Hexagonal Cd2Bi from first principles

This crystal was derived from In2Bi (P6/mmm) by replacing In by Cd.

PBE: plane-wave DFT (GPAW), gave the structure
RPBE+SOC: plane-wave DFT (our DFT code), relaxed for itself
r2SCAN: meta-GGA DFT (our DFT code), relaxed for itself

Computing times, on virtual CPUs of a shared Intel Xeon (Granite Rapids) server
Method | k-points | One run
PBE (GPAW) | 8×8×11 | not given
RPBE+SOC (our DFT code) | 8×8×11 | 1.8 min on 1 CPU
r2SCAN (our DFT code) | 8×8×11 | 51 s on 1 CPU
One run is the wall time to compute the 3-atom cell from scratch, at fixed geometry with those k-points, plus any analysis of its bands, orbitals and charges, which differs between methods.

The cell's proportions changed by 25% as it relaxed. A machine-learned potential finds that this structure, once disturbed, distorts and gains at least 53 meV per atom. The density of states is a broadened average over interpolated bands, and can be 20% or more from the value at the Fermi level itself. In a related crystal, the density of states at E_F still moved on a denser k-mesh. The Fermi velocity is from interpolated bands, which at times puts it 10 to 20% too low.

The crystal is hexagonal (P6/mmm). Its primitive cell in extended XYZ format, in Å:
3
Lattice="5.0337 0 0 -2.5169 4.3593 0 0 0 3.6642" pbc="T T T"
Cd 2.517 1.453 1.832
Cd 0 2.906 1.832
Bi 0 0 0

At 0 K, r2SCAN finds it unstable, with imaginary vibration at the zone centre (down to 38i cm⁻¹). In PBE it is unstable against its elements.

Property | Method and value
Formation energy (eV/atom) | PBE gives 0.118, RPBE+SOC gives 0.106, r2SCAN gives 0.164
Volume per atom (Å³) | PBE gives 26.80, RPBE+SOC gives 29.05, r2SCAN gives 26.37
Density of states at E_F (states/eV per atom) | PBE gives 0.52, RPBE+SOC gives 0.56, r2SCAN gives 0.43
Highest phonon at Γ (cm⁻¹) | r2SCAN gives 130
Mean Fermi velocity (10⁵ m/s) | PBE gives 8.8, RPBE+SOC gives 6.9, r2SCAN gives 9.9

It has no band gap in PBE, and the states at the Fermi level are mainly Bi p and Cd s. The machine-learned potential SevenNet-0 has no result, as it relaxes the crystal to another structure.